Computed properties of Ag2NiGeSe4 (I-4)

The starting structure is a calculated one from the Alexandria database (agm004785335).

PBEsol: plane-wave DFT (our DFT code), gave the structure
OFR2: meta-GGA DFT (VASP), at the PBEsol geometry
r2SCAN: meta-GGA DFT (VASP), at the PBEsol geometry
HSE06: hybrid DFT (our DFT code), relaxed for itself

Computing times, on virtual CPUs of a shared AMD EPYC server
Method | k-points | One run
PBEsol (our DFT code) | 9×9×9 | 46 s on 12 CPUs
OFR2 (VASP) | 9×9×9 | not given
r2SCAN (VASP) | 9×9×9 | not given
HSE06 (our DFT code) | 9×9×9 | 3.1 min on 16 CPUs
HISS (our DFT code) | 9×9×9 | 3.8 min on 16 CPUs
One run is the wall time to compute the 8-atom cell from scratch, at fixed geometry with those k-points, plus any analysis of its bands, orbitals and charges, which differs between methods.

OFR2 is an orbital-free form of r2SCAN, made for metals, which takes the density's Laplacian in place of the kinetic energy density. The density of states is a broadened average over interpolated bands, and can be 20% or more from the value at the Fermi level itself. The spins were started parallel.

The crystal is tetragonal (I-4). Its primitive cell in JSON:
{"lattice_angstrom": [[-2.8805, 2.8805, 5.5371], [2.8805, -2.8805, 5.5371], [2.8805, 2.8805, -5.5371]], "species": ["Ni", "Ge", "Se", "Se", "Se", "Se", "Ag", "Ag"], "fractional": [[0.5, 0.5, 0.0], [0.75, 0.25, 0.5], [0.4019, 0.8586, 0.0223], [0.1414, 0.1637, 0.5433], [0.8363, 0.3796, 0.9777], [0.6204, 0.5981, 0.4567], [0.0, 0.0, 0.0], [0.25, 0.75, 0.5]]}

Property | Method and value
Formation energy (eV/atom) | PBEsol gives −0.138
Spin moment per atom (μB) | PBEsol gives 0.08, OFR2 gives 0.18, r2SCAN gives 0.23, HSE06 gives 0.25
Volume per atom (Å³) | PBEsol gives 22.97
Density of states within 0.4 eV of E_F (states/eV per atom) | PBEsol gives 0.62, OFR2 gives 0.56, r2SCAN gives 0.46

It has no band gap in PBEsol, and the states at the Fermi level are mainly Se p and Ni d.

In PBEsol an antiparallel order lies 4 meV per Ni atom lower.